Crystal record: MgY2GeO6 (P4/mmm)

MgY2GeO6 was built from MgLa2GeO6 (P4/mmm; itself made from LaAlO3 by substitution) by replacing La by Y.

Structure relaxed by PBEsol in the program VASP. Also run on that structure: the hybrid PBE0@PBE (GPAW). Relaxed separately: the machine-learned potential MACE-MPA-0.

Computing times, on virtual CPUs of a shared server
Method | k-points | One run
PBEsol (VASP) | 8×8×4 | not given
PBE0@PBE (GPAW) | 4×4×2 | 4.5 min on 2 CPUs
MACE-MPA-0 | n/a | under 1 s on 1 CPU
One run is the wall time to compute the 10-atom cell from scratch, at fixed geometry with those k-points, plus any analysis of its bands, orbitals and charges, which differs between methods.

A machine-learned potential finds that this structure, once disturbed, distorts and gains at least 242 meV per atom.

The crystal is tetragonal, P4/mmm (No. 123), with a = 3.772 Å, c = 7.531 Å. Its sites are O 2f (0, 1/2, 0), 2g (0, 0, 0.239), 2e (0, 1/2, 1/2); Mg 1b (0, 0, 1/2); Ge 1a (0, 0, 0); Y 2h (1/2, 1/2, 0.277). Mg has 6 O at 1.89 to 1.97 Å; Ge has 6 O at 1.80 to 1.89 Å.

Property | Method and value
Band gap (eV) | PBEsol gives 2.68, PBE0@PBE gives 5.31
Formation energy (eV/atom) | PBEsol gives −2.719, MACE-MPA-0 gives −2.719
Volume per atom (Å³) | PBEsol gives 10.71, MACE-MPA-0 gives 11.14
Harmonic-mean electron mass (m_e) | PBEsol gives 0.535
Harmonic-mean hole mass (m_e) | PBEsol gives 0.86

In PBEsol the gap is indirect; the valence edge is mainly O p; the conduction edge is mainly Y d.

At 0 K, MACE-MPA-0 finds it unstable, with imaginary vibration at the zone centre (down to 125i cm⁻¹).